Crystal record: ZrOsRuSn (F-43m)

ZrOsRuSn was built from HfOsRuSn (F-43m) by replacing Hf by Zr.

We optimised the atoms and lattice with plane-wave HSE06 in VASP, keeping the symmetry. We then ran r2SCAN+SOC (VASP) on the result. For comparison we relaxed it with r2SCAN (VASP) and the machine-learned potential MACE-MPA-0.

Computing times, on virtual CPUs of a shared Intel Xeon server
Method | k-points | One run
HSE06 (VASP) | 5×5×5 | not given
r2SCAN (VASP) | 11×11×11 | not given
MS1 (VASP) | 11×11×11 | not given
r2SCAN+SOC (VASP) | 11×11×11 | not given
r2SCAN0 (VASP) | 4×4×4 | not given
MACE-MPA-0 | n/a | under 1 s on 1 CPU
PBEsol+DMFT (w2dynamics) | 16×16×16 | 7.9 min on 8 CPUs
One run is the wall time to compute the 4-atom cell from scratch, at fixed geometry with those k-points, plus any analysis of its bands, orbitals and charges, which differs between methods. Semilocal runs correct the energies, forces and stresses of HSE06 (VASP) and r2SCAN0 (VASP) for a coarse k-mesh, and a single run's time leaves them out. DMFT's k-points and times are for primitive cells, which can have fewer atoms, and one run covers its bands and all the iterations of its loop.

The crystal is cubic (F-43m). Its primitive cell in extended XYZ format, in Å:
4
Lattice="0 3.216 3.216 3.216 0 3.216 3.216 3.216 0" pbc="T T T"
Ru 4.824 4.824 4.824
Sn 3.216 3.216 3.216
Zr 0 0 0
Os 1.608 1.608 1.608

Property | Method and value
Band gap (eV) | HSE06 gives 0.83, r2SCAN gives 0.28, r2SCAN+SOC gives 0.24
Formation energy (eV/atom) | HSE06 gives −0.670, r2SCAN gives −0.493, MACE-MPA-0 gives −0.379
Volume per atom (Å³) | HSE06 gives 16.63, r2SCAN gives 16.85, MACE-MPA-0 gives 16.87
Bulk modulus (GPa) | MACE-MPA-0 gives 223
Shear modulus (GPa) | MACE-MPA-0 gives 91
Debye temperature from elasticity (K) | MACE-MPA-0 gives 353
Highest TO phonon at Γ (cm⁻¹) | MACE-MPA-0 gives 203

In HSE06 the gap is indirect; the valence edge is mainly Ru d, Zr d and Os d; the conduction edge is mainly Ru d and Os d. r2SCAN0 typically makes a semiconductor's gap 0.7 eV too wide. The hybrid r2SCAN0 in the program VASP disagrees on the band gap, giving 1.65 eV. Dynamical mean-field theory (PBEsol+DMFT in w2dynamics; U = 4.7 eV and J = 0.62 eV on Ru d) describes the paramagnet at 600 K. Such results depend on U and J. The paramagnet is a semimetal, or has a gap too narrow to survive at this temperature. It has no large unscreened d moment.

At 0 K, PBEsol in the program Quantum ESPRESSO finds no imaginary vibration at the zone centre.